CaMgSn2 (P4/mmm)

CaMgSn2 was derived from CaZnSn2 (P4/mmm; itself made from CaSn3 by substitution) by replacing Zn by Mg.

Method
The geometry is from PBE (VASP, 450 eV cutoff) under symmetry constraints. Single-point runs followed with LAK (VASP). Values from the machine-learned potential PET-OMat-S follow a separate relaxation.

Computing times, on virtual CPUs of a shared server
Method | k-points | One run
PBE (VASP) | 8×8×8 | 1.7 min on 1 CPU
LAK (VASP) | 8×8×8 | 8.4 min on 1 CPU
PET-OMat-S | n/a | under 1 s on 1 CPU
One run is the wall time to compute the 4-atom cell from scratch, at fixed geometry with those k-points, plus any analysis of its bands, orbitals and charges, which differs between methods.

The density of states is a broadened average over interpolated bands, and can be 20% or more from the value at the Fermi level itself. The Fermi velocity is from interpolated bands, which at times puts it 10 to 20% too low.

Structure
The crystal is tetragonal (P4/mmm). Its primitive cell in JSON:
{"lattice_angstrom": [[4.8106, 0.0, 0.0], [0.0, 4.8106, 0.0], [0.0, 0.0, 4.4784]], "species": ["Ca", "Mg", "Sn", "Sn"], "fractional": [[0.0, 0.0, 0.0], [0.5, 0.5, 0.0], [0.5, 0.0, 0.5], [0.0, 0.5, 0.5]]}

Properties
Property | Method and value
Formation energy (eV/atom) | PBE gives −0.406, PET-OMat-S gives −0.410
Volume per atom (Å³) | PBE gives 25.91, PET-OMat-S gives 25.88
Bulk modulus (GPa) | PET-OMat-S gives 38
Density of states at E_F (states/eV per atom) | PBE gives 0.43, LAK gives 0.40
Mean Fermi velocity (10⁵ m/s) | PBE gives 7.0, LAK gives 7.7

It has no band gap in PBE. With 10×10×10 k-points in place of 8×8×8, PBE gives a mean Fermi velocity of 7.8 × 10⁵ m/s.

Stability
At 0 K, PET-OMat-S finds no imaginary vibration in a supercell of 32 atoms.